Relaxed structures: MgIr2In

One point defect at a time was put into MgIr2In: Mg-on-Ir antisite; H interstitial. The perfect cell has 32 atoms. Its lattice was held, and the atoms relaxed.

A neutral Mg-on-Ir antisite in MgIr2In (P4/mmm), 32-atom cell, relaxed in r2SCAN:
{"group": "Immm", "cell": {"a": 8.895, "b": 8.895, "c": 12.734}, "sites": [["In", "8l", 0, 0.2484, 0.3757], ["In", "8l", 0, 0.2549, 0.1273], ["Ir", "2b", 0, 0.5, 0.5], ["Ir", "2c", 0, 0, 0.5], ["Ir", "2d", 0, 0.5, 0], ["Ir", "4i", 0, 0, 0.2465], ["Ir", "4j", 0, 0.5, 0.2504], ["Ir", "8k", 0.25, 0.25, 0.25], ["Ir", "8n", 0.2461, 0.2456, 0], ["Mg", "2a", 0, 0, 0], ["Mg", "8m", 0.242, 0.5, 0.3705], ["Mg", "8m", 0.2488, 0, 0.3757]]}

A neutral Mg-on-Ir antisite in MgIr2In (P4/mmm), 32-atom cell, relaxed in PBEsol:
{"group": "Immm", "cell": {"a": 8.863, "b": 8.863, "c": 12.697}, "sites": [["In", "8l", 0, 0.2485, 0.3757], ["In", "8l", 0, 0.2548, 0.1272], ["Ir", "2b", 0, 0.5, 0.5], ["Ir", "2c", 0, 0, 0.5], ["Ir", "2d", 0, 0.5, 0], ["Ir", "4i", 0, 0, 0.2468], ["Ir", "4j", 0, 0.5, 0.2505], ["Ir", "8k", 0.25, 0.25, 0.25], ["Ir", "8n", 0.2463, 0.2461, 0], ["Mg", "2a", 0, 0, 0], ["Mg", "8m", 0.2423, 0.5, 0.3707], ["Mg", "8m", 0.2489, 0, 0.3756]]}

A neutral H interstitial in MgIr2In (P4/mmm), 32-atom cell, relaxed in r2SCAN:
{"group": "Fmm2", "cell": {"a": 12.58, "b": 12.734, "c": 12.58}, "sites": [["H", "4a", 0, 0, 0.2881], ["In", "8c", 0, 0.1247, 0.6221], ["In", "8c", 0, 0.1257, 0.1204], ["In", "16e", 0.2493, 0.1258, 0.8724], ["Ir", "8d", 0.1252, 0, 0.9972], ["Ir", "8d", 0.1254, 0, 0.4966], ["Ir", "8d", 0.1262, 0, 0.7463], ["Ir", "8d", 0.1294, 0, 0.2462], ["Ir", "16e", 0.1252, 0.2496, 0.2463], ["Ir", "16e", 0.1253, 0.2498, 0.9972], ["Mg", "8c", 0, 0.1245, 0.8712], ["Mg", "8c", 0, 0.1307, 0.3752], ["Mg", "16e", 0.2491, 0.1261, 0.6209]]}

A neutral H interstitial in MgIr2In (P4/mmm), 32-atom cell, relaxed in PBEsol:
{"group": "Fmm2", "cell": {"a": 12.535, "b": 12.697, "c": 12.535}, "sites": [["H", "4a", 0, 0, 0.2896], ["In", "8c", 0, 0.1246, 0.6221], ["In", "8c", 0, 0.1255, 0.1208], ["In", "16e", 0.2494, 0.1258, 0.8725], ["Ir", "8d", 0.1251, 0, 0.4963], ["Ir", "8d", 0.1252, 0, 0.9972], ["Ir", "8d", 0.1263, 0, 0.7463], ["Ir", "8d", 0.1297, 0, 0.2459], ["Ir", "16e", 0.1252, 0.2496, 0.9973], ["Ir", "16e", 0.1253, 0.2497, 0.2462], ["Mg", "8c", 0, 0.1245, 0.8712], ["Mg", "8c", 0, 0.1311, 0.375], ["Mg", "16e", 0.249, 0.126, 0.6207]]}
